Relaxed structures: In2Ga5As7

Biaxial strain was applied to In2Ga5As7 in the (100) plane. Positive strain is tensile. Indices refer to the conventional cell of the ordered crystal (Cm). On the cubic axes of the simpler crystal in which Ga and In aren't told apart, (100) is of the type {211}. The atoms and the rest of the lattice relaxed, so that the only stress is the imposed one.

In2Ga5As7 (started in P1), relaxed in PBE (VASP) (doubtful: it relaxed to a cell whose proportions differ from the given one's by over 8%):
{"group": "Cm", "cell": {"a": 18.117, "b": 4.153, "c": 10.169, "beta": 111.93}, "sites": [["As", "2a", 0.0044, 0, 0.7555], ["As", "2a", 0.0686, 0.5, 0.4654], ["As", "2a", 0.145, 0, 0.186], ["As", "2a", 0.2072, 0.5, 0.9003], ["As", "2a", 0.2764, 0, 0.5981], ["As", "2a", 0.3581, 0.5, 0.3035], ["As", "2a", 0.4389, 0, 0.0405], ["Ga", "2a", 0.0067, 0, 0.0034], ["Ga", "2a", 0.0708, 0.5, 0.7149], ["Ga", "2a", 0.1369, 0, 0.4267], ["Ga", "2a", 0.2132, 0.5, 0.1479], ["Ga", "2a", 0.4304, 0, 0.2799], ["In", "2a", 0.287, 0, 0.8643], ["In", "2a", 0.3563, 0.5, 0.5636]]}

In2Ga5As7 (P1), -2.4% biaxial strain in the (100) plane, relaxed in r2SCAN (VASP):
14
Lattice="-3.9962 -0.0003 0.0002 1.9989 3.3081 -8.4358 -0.0009 -9.7855 0.0626" pbc="T T T"
As -1.996 0.874 -8.35
Ga -1.995 -6.483 -8.242
As 0.001 -2.385 -7.261
Ga 0.003 0.054 -7.211
Ga -1.997 -3.195 -6.091
As -1.998 -5.619 -5.944
As -0.002 0.954 -4.948
Ga 0.001 -6.428 -4.778
As -2.002 -2.465 -3.771
In -2 0.1 -3.561
As -0.001 -5.898 -2.365
In -0.004 -3.306 -2.384
Ga -1.998 -6.579 -1.126
As -1.997 -8.999 -0.968

In2Ga5As7 (P1), -2.4% biaxial strain in the (100) plane, relaxed in PBE (VASP) (doubtful: it relaxed to a cell whose proportions differ from the given one's by over 8%):
14
Lattice="-4.0539 0 0 2.027 3.3533 -8.55 0 -9.9254 0.0613" pbc="T T T"
As -2.027 0.885 -8.466
Ga -2.027 -6.578 -8.36
As 0 -2.421 -7.357
Ga 0 0.052 -7.311
Ga -2.027 -3.245 -6.172
As -2.027 -5.703 -6.027
As 0.001 0.964 -5.011
Ga 0 -6.523 -4.844
As -2.028 -2.499 -3.817
In -2.026 0.098 -3.612
As 0 -5.976 -2.398
In -0.001 -3.353 -2.418
Ga -2.027 -6.671 -1.143
As -2.027 -9.125 -0.989

In2Ga5As7 (P1), -1.2% biaxial strain in the (100) plane, relaxed in r2SCAN (VASP):
14
Lattice="-4.0454 -0.0003 0.0002 2.0234 3.3211 -8.3587 -0.0009 -9.9058 0.0309" pbc="T T T"
As -2.021 0.864 -8.279
Ga -2.022 -6.593 -8.204
As 0 -2.432 -7.204
Ga 0.003 0.029 -7.161
Ga -2.023 -3.261 -6.054
As -2.022 -5.705 -5.911
As -0.001 0.955 -4.901
Ga 0.001 -6.529 -4.765
As -2.025 -2.502 -3.74
In -2.024 0.081 -3.544
As -0.001 -5.971 -2.357
In -0.002 -3.364 -2.383
Ga -2.023 -6.669 -1.138
As -2.023 -9.107 -0.986

In2Ga5As7 (P1), -1.2% biaxial strain in the (100) plane, relaxed in PBE (VASP) (doubtful: it relaxed to a cell whose proportions differ from the given one's by over 8%):
14
Lattice="-4.1037 0 0 2.0519 3.3668 -8.4736 0 -10.0474 0.0294" pbc="T T T"
As -2.053 0.874 -8.394
Ga -2.052 -6.689 -8.324
As 0 -2.47 -7.302
Ga -0.001 0.027 -7.26
Ga -2.052 -3.31 -6.136
As -2.052 -5.79 -5.996
As 0 0.965 -4.964
Ga 0 -6.625 -4.831
As -2.052 -2.537 -3.787
In -2.052 0.079 -3.595
As 0.001 -6.049 -2.391
In 0 -3.41 -2.416
Ga -2.051 -6.762 -1.157
As -2.052 -9.235 -1.009

In2Ga5As7 (P1), +1.2% biaxial strain in the (100) plane, relaxed in r2SCAN (VASP):
14
Lattice="-4.1437 -0.0004 -0.0003 2.0715 3.352 -8.2177 -0.0009 -10.1464 -0.0285" pbc="T T T"
Ga -2.075 -6.809 -8.137
As -2.072 0.846 -8.148
As -0.001 -2.526 -7.103
Ga -0.001 -0.016 -7.068
Ga -2.074 -3.384 -5.988
As -2.075 -5.874 -5.853
As 0.003 0.958 -4.813
Ga -0.004 -6.727 -4.742
As -2.069 -2.574 -3.683
In -2.069 0.048 -3.514
In 0.003 -3.474 -2.382
As -0.002 -6.117 -2.346
Ga -2.075 -6.848 -1.165
As -2.074 -9.324 -1.023

In2Ga5As7 (P1), +1.2% biaxial strain in the (100) plane, relaxed in PBE (VASP) (doubtful: it relaxed to a cell whose proportions differ from the given one's by over 8%):
14
Lattice="-4.2034 0 0 2.1017 3.3997 -8.3307 0 -10.2915 -0.0289" pbc="T T T"
Ga -2.102 -6.905 -8.254
As -2.102 0.858 -8.261
As 0 -2.564 -7.197
Ga -0.001 -0.016 -7.164
Ga -2.101 -3.436 -6.067
As -2.102 -5.962 -5.935
As -0.001 0.968 -4.875
Ga 0 -6.825 -4.807
As -2.101 -2.611 -3.727
In -2.103 0.046 -3.565
As 0 -6.197 -2.378
In 0.001 -3.52 -2.414
Ga -2.101 -6.943 -1.182
As -2.102 -9.454 -1.044

In2Ga5As7 (P1), +2.4% biaxial strain in the (100) plane, relaxed in r2SCAN (VASP):
14
Lattice="-4.1928 -0.0004 0 2.0967 3.3712 -8.1539 -0.0009 -10.2667 -0.0546" pbc="T T T"
Ga -2.096 -6.912 -8.106
As -2.097 0.84 -8.087
As 0 -2.571 -7.058
Ga -0.001 -0.033 -7.021
Ga -2.096 -3.442 -5.959
As -2.096 -5.957 -5.826
As 0 0.961 -4.771
Ga 0.001 -6.822 -4.732
As -2.097 -2.611 -3.656
In -2.097 0.033 -3.499
In -0.001 -3.527 -2.38
As -0.001 -6.189 -2.341
Ga -2.098 -6.937 -1.179
As -2.097 -9.432 -1.038

In2Ga5As7 (P1), +2.4% biaxial strain in the (100) plane, relaxed in PBE (VASP) (doubtful: it relaxed to a cell whose proportions differ from the given one's by over 8%):
14
Lattice="-4.2533 0 0 2.1267 3.4177 -8.266 0 -10.4135 -0.0573" pbc="T T T"
Ga -2.126 -7.01 -8.225
As -2.127 0.851 -8.201
As 0 -2.612 -7.152
Ga 0 -0.036 -7.121
Ga -2.127 -3.497 -6.037
As -2.126 -6.047 -5.909
Ga 0 -6.923 -4.797
As 0 0.969 -4.834
As -2.126 -2.648 -3.701
In -2.127 0.031 -3.551
As 0 -6.27 -2.373
In 0 -3.574 -2.414
Ga -2.127 -7.032 -1.195
As -2.126 -9.565 -1.062

In2Ga5As7 (P1), +2.4% biaxial strain in the (100) plane, other dimensions held, relaxed in r2SCAN (VASP):
14
Lattice="-4.1928 -0.0004 0.0001 2.0968 3.4161 -8.2837 -0.0009 -10.2667 0.001" pbc="T T T"
Ga -2.095 -6.863 -8.179
As -2.096 0.883 -8.205
As -0.001 -2.537 -7.139
Ga 0.001 0.008 -7.117
Ga -2.097 -3.41 -6.014
As -2.096 -5.93 -5.875
Ga 0 -6.797 -4.755
As 0 0.982 -4.844
As -2.097 -2.594 -3.693
In -2.096 0.056 -3.547
In 0 -3.507 -2.392
As -0.002 -6.176 -2.341
Ga -2.099 -6.927 -1.153
As -2.096 -9.428 -1.007

In2Ga5As7 (P1), +2.4% biaxial strain in the (100) plane, other dimensions held, relaxed in PBE (VASP) (doubtful: it relaxed to a cell whose proportions differ from the given one's by over 8%):
14
Lattice="-4.2533 0 0 2.1267 3.4633 -8.4016 0 -10.4135 -0.0008" pbc="T T T"
Ga -2.126 -6.961 -8.302
As -2.127 0.893 -8.323
As -0.001 -2.577 -7.238
Ga 0 0.005 -7.218
Ga -2.127 -3.463 -6.098
As -2.126 -6.019 -5.962
As 0 0.99 -4.908
Ga 0.001 -6.897 -4.823
As -2.126 -2.631 -3.74
In -2.126 0.054 -3.599
As 0 -6.256 -2.376
In 0.001 -3.553 -2.426
Ga -2.127 -7.022 -1.173
As -2.126 -9.56 -1.03
